Relaxed structures: NbWGe2Si2

Biaxial strain was applied to NbWGe2Si2 in the (001) plane. Positive strain is tensile. Indices refer to the conventional cell of the ordered crystal (Cm). On the tetragonal axes of the simpler crystal in which Nb and W aren't told apart, (001) is of the type {101}. The atoms and the rest of the lattice relaxed, so that the only stress is the imposed one.

NbWGe2Si2 (Cm), -2% biaxial strain in the (001) plane, relaxed in PBEsol (VASP):
{"group": "Cm", "cell": {"a": 8.612, "b": 3.216, "c": 6.643, "beta": 111.5}, "sites": [["Ge", "2a", 0.1657, 0.5, 0.8341], ["Ge", "2a", 0.1662, 0.5, 0.3294], ["Nb", "2a", 0.4981, 0.5, 0.499], ["Si", "2a", 0.3359, 0, 0.1643], ["Si", "2a", 0.3371, 0, 0.6742], ["W", "2a", 0.4971, 0.5, 0.999]]}

NbWGe2Si2 (Cm), -1% biaxial strain in the (001) plane, relaxed in PBEsol (VASP):
{"group": "Cm", "cell": {"a": 8.7, "b": 3.249, "c": 6.603, "beta": 111.68}, "sites": [["Ge", "2a", 0.1655, 0.5, 0.8342], ["Ge", "2a", 0.1664, 0.5, 0.3301], ["Nb", "2a", 0.4979, 0.5, 0.4988], ["Si", "2a", 0.3363, 0, 0.1643], ["Si", "2a", 0.3371, 0, 0.6738], ["W", "2a", 0.4968, 0.5, 0.9988]]}

NbWGe2Si2 (Cm), +1% biaxial strain in the (001) plane, relaxed in PBEsol (VASP):
{"group": "Cm", "cell": {"a": 8.876, "b": 3.315, "c": 6.531, "beta": 112.0}, "sites": [["Ge", "2a", 0.3336, 0, 0.6692], ["Ge", "2a", 0.3351, 0, 0.1657], ["Nb", "2a", 0.0026, 0, 0.5016], ["Si", "2a", 0.1624, 0.5, 0.8354], ["Si", "2a", 0.1625, 0.5, 0.3266], ["W", "2a", 0.0039, 0, 0.0016]]}

NbWGe2Si2 (Cm), +2% biaxial strain in the (001) plane, relaxed in PBEsol (VASP):
{"group": "Cm", "cell": {"a": 8.964, "b": 3.348, "c": 6.5, "beta": 112.15}, "sites": [["Ge", "2a", 0.3337, 0, 0.6691], ["Ge", "2a", 0.3355, 0, 0.1658], ["Nb", "2a", 0.0029, 0, 0.5017], ["Si", "2a", 0.1615, 0.5, 0.8351], ["Si", "2a", 0.1621, 0.5, 0.3266], ["W", "2a", 0.0043, 0, 0.0018]]}

NbWGe2Si2 (Cm), +2% biaxial strain in the (001) plane, other dimensions held, relaxed in PBEsol (VASP):
{"group": "Cm", "cell": {"a": 8.964, "b": 3.348, "c": 6.584, "beta": 112.24}, "sites": [["Ge", "2a", 0.334, 0, 0.6696], ["Ge", "2a", 0.3356, 0, 0.1657], ["Nb", "2a", 0.0028, 0, 0.5017], ["Si", "2a", 0.1614, 0.5, 0.8354], ["Si", "2a", 0.1618, 0.5, 0.3259], ["W", "2a", 0.0043, 0, 0.0017]]}
